Relaxed structures: Ba2BiNbO6

In Ba2BiNbO6, every Bi atom was replaced by Sc, Ti, Sb or La. Each began in the structure of Ba2BiNbO6, and the atoms and the lattice relaxed within its symmetry.

Ba2SbNbO6 (P4/mmm), unstable to distortion according to a learned potential, relaxed in PBEsol (VASP):
{"group": "P4/mmm", "cell": {"a": 4.198, "c": 8.44}, "sites": [["Ba", "2h", 0.5, 0.5, 0.251], ["Nb", "1b", 0, 0, 0.5], ["O", "2e", 0, 0.5, 0.5], ["O", "2f", 0, 0.5, 0], ["O", "2g", 0, 0, 0.2701], ["Sb", "1a", 0, 0, 0]]}
